Relaxed structures: PdPtSe2S2

In a sheet of PdPtSe2S2, a fraction x of the Se atoms was replaced by Te. Every composition used one cell of 12 atoms with 4 of these sites, and the atoms and the in-plane lattice relaxed.

A sheet of Pd2Pt2TeSe3S4, relaxed in PBEsol (GPAW):
12
Lattice="-5.632 5.6688 0 -5.4517 -5.6424 0 0 0 14.6716" pbc="T T F"
Se -7.743 0.637 6.444
Se -2.169 0.672 6.465
S -6.216 3.507 6.734
S -6.101 -2.131 6.776
Pd -8.267 -2.801 7.306
Pt -5.63 5.665 7.305
Pt -5.577 0.025 7.366
Pd -8.353 2.803 7.353
S -4.891 -3.503 7.923
S -4.984 2.186 7.891
Se -8.898 -0.622 8.11
Te -3.306 -0.612 8.357

A sheet of PdPtTeSeS2, relaxed in PBEsol (GPAW):
12
Lattice="-5.6689 5.7151 0 -5.4562 -5.6574 0 0 0 14.6898" pbc="T T F"
Se -7.752 0.689 6.401
Se -2.19 0.66 6.401
S -6.138 -2.13 6.77
S -6.244 3.557 6.77
Pt -5.597 0.036 7.347
Pt -0.034 0.008 7.347
Pd -8.392 2.847 7.335
Pd -2.83 2.818 7.335
S -4.908 -3.494 7.905
S -5.014 2.192 7.905
Te -8.879 -0.576 8.311
Te -3.316 -0.605 8.311

A sheet of Pd2Pt2Te3SeS4, relaxed in PBEsol (GPAW):
12
Lattice="-5.6937 5.7509 0 -5.4595 -5.6723 0 0 0 14.7079" pbc="T T F"
Te -7.815 0.688 6.207
Se -2.196 0.668 6.464
S -6.144 -2.141 6.803
S -6.258 3.601 6.78
Pd -2.73 -2.835 7.326
Pt -5.58 0.035 7.329
Pt -0.034 0.011 7.385
Pd -2.843 2.832 7.375
S -4.898 -3.496 7.928
S -5.036 2.196 7.899
Te -8.915 -0.581 8.366
Te -3.317 -0.586 8.385

A sheet of PdPtTe2S2, relaxed in PBEsol (GPAW):
12
Lattice="-5.7189 5.7879 0 -5.4583 -5.6836 0 0 0 14.726" pbc="T T F"
Te -7.838 0.706 6.277
Te -2.249 0.654 6.277
S -6.141 -2.119 6.806
S -6.271 3.616 6.806
Pd -2.729 -2.842 7.363
Pt 0 0 7.363
Pt -5.589 0.052 7.363
Pd -2.859 2.894 7.363
S -4.906 -3.512 7.92
S -5.036 2.224 7.92
Te -3.339 -0.601 8.449
Te -8.928 -0.549 8.449
